Crystal record: CoAuIn (P3m1)

The starting structure is that of Ni2In (P6_3/mmc), with Ni replaced by equal parts of Co and Au in one ordered arrangement.

How was it computed?
The geometry is from PBEsol (our DFT code, 420 eV cutoff) under symmetry constraints. Single-point runs followed with the hybrid HSE06 (our DFT code). Values from the machine-learned potential MACE-MPA-0 follow a separate relaxation.

Computing times, on virtual CPUs of a shared AMD EPYC server
Method | k-points | One run
PBEsol (our DFT code) | 9×9×6 | 77 s on 1 CPU
v2-sregTM (VASP) | 9×9×6 | not given
r2SCAN (VASP) | 9×9×6 | not given
HSEsol (our DFT code) | 9×9×6 | 82 s on 12 CPUs
HSE06 (our DFT code) | 9×9×6 | 81 s on 12 CPUs
MACE-MPA-0 | n/a | under 1 s on 1 CPU
PBEsol+DMFT (w2dynamics) | 8×8×6 | not given
One run is the wall time to compute the 6-atom cell from scratch, at fixed geometry with those k-points, plus any analysis of its bands, orbitals and charges, which differs between methods. DMFT's k-points and times are for primitive cells, which can have fewer atoms, and one run covers its bands and all the iterations of its loop.

PBEsol: This metal's shear constants change too much with the k-mesh or smearing to give. HSE06 tends to make a metal's bands too wide and its moments too large, so a GGA is often nearer to measurement. Bulk CoAuIn was computed with parallel spins. At its relaxed geometry under PBEsol, one antiparallel start ends within 15 meV per magnetic atom, so the true order is left open.

Where are the atoms?
data_CoAuIn
_symmetry_space_group_name_H-M 'P3m1'
_symmetry_Int_Tables_number 156
_cell_length_a 4.434
_cell_length_b 4.434
_cell_length_c 5.563
_cell_angle_alpha 90
_cell_angle_beta 90
_cell_angle_gamma 120
loop_
_atom_site_label
_atom_site_fract_x
_atom_site_fract_y
_atom_site_fract_z
Co1 0 0 0.9962
Co2 0.3333 0.6667 0.3157
In1 0.6667 0.3333 0.1868
In2 0.3333 0.6667 0.8403
Au1 0 0 0.4766
Au2 0.6667 0.3333 0.6844

What does the calculation predict?
Formation energy (eV/atom): PBEsol gives 0.126, MACE-MPA-0 gives 0.138
Spin moment per atom (μB): PBEsol gives 0.32, HSE06 gives 0.61
Volume per atom (Å³): PBEsol gives 15.79, MACE-MPA-0 gives 16.59
Bulk modulus (GPa): PBEsol gives 140

It has no band gap in PBEsol, and the states at the Fermi level are mainly Co d. It has none in HSEsol or HSE06 either. Dynamical mean-field theory (PBEsol+DMFT in w2dynamics; U = 7.3 eV and J = 0.88 eV on Co d) describes the paramagnet at 600 K. Such results depend on U and J. The paramagnet is a Fermi liquid. It has a mass enhancement of 2.4 and unscreened d moments of up to 0.8 μB.

What is known of its stability?
At 0 K, PBEsol finds no imaginary vibration at the zone centre, though MACE-MPA-0 finds almost no stiffness against one strain. In PBEsol it is unstable against its elements.